HfZrSnS2Se4 (Cm)

This crystal was modelled from Hf2SnS2Se4 (P3m1; itself made from HfSe2 by substitution) by replacing 50% of the Hf by Zr in an ordered pattern.

r2SCAN+D3(BJ): meta-GGA DFT (VASP), gave the structure
HSE06+D3(BJ): hybrid DFT (VASP), at the r2SCAN+D3(BJ) geometry

Computing times, on virtual CPUs of a shared Intel Xeon server
Method | k-points | One run
r2SCAN+D3(BJ) (VASP) | 6×6×6 | not given
r2SCAN+D3(BJ) (GPAW) | 6×6×6 | 1.8 h on 8 CPUs
HSE06+D3(BJ) (VASP) | 3×3×3 | not given
One run is the wall time to compute the 18-atom cell from scratch, at fixed geometry with those k-points, plus any analysis of its bands, orbitals and charges, which differs between methods.

The formation energy's elemental references include the S8 molecule.

data_HfZrSnS2Se4
_symmetry_space_group_name_H-M 'Cm'
_symmetry_Int_Tables_number 8
_cell_length_a 37.101
_cell_length_b 3.741
_cell_length_c 6.47
_cell_angle_alpha 90
_cell_angle_beta 100.03
_cell_angle_gamma 90
loop_
_atom_site_label
_atom_site_fract_x
_atom_site_fract_y
_atom_site_fract_z
S1 0.0427 0 0.3762
S2 0.5427 0 0.8764
S3 0.2057 0 0.5432
S4 0.7061 0 0.0346
Se1 0.6248 0 0.2931
Se2 0.1248 0 0.7892
Se3 0.7889 0 0.4524
Se4 0.2887 0 0.9582
Se5 0.9596 0 0.6267
Se6 0.4596 0 0.1267
Se7 0.375 0 0.7051
Se8 0.8747 0 0.2109
Sn1 0.0032 0 0.0036
Sn2 0.5032 0 0.5037
Zr1 0.1686 0 0.1683
Hf1 0.6682 0 0.6683
Hf2 0.3317 0 0.3316
Zr2 0.8318 0 0.8317

Property | r2SCAN+D3(BJ) | HSE06+D3(BJ)
Band gap (eV) | 0.64 | 0.99
Formation energy (eV/atom) | −1.262 | n/a
Volume per atom (Å³) | 24.56 | n/a
Harmonic-mean hole mass (m_e) | 0.30 | n/a

In r2SCAN+D3(BJ) the gap is direct in this ordered cell; the valence edge is mainly Se p. Rev-vdW-DF2 in the program VASP disagrees on the band gap, giving 0.22 eV. N12 typically makes a semiconductor's gap 0.9 eV too narrow. N12 in the program VASP disagrees on the band gap, giving 0.29 eV.

At 0 K, the machine-learned potential MACE-MPA-0+D3(BJ) finds no imaginary vibration in a supercell of 72 atoms.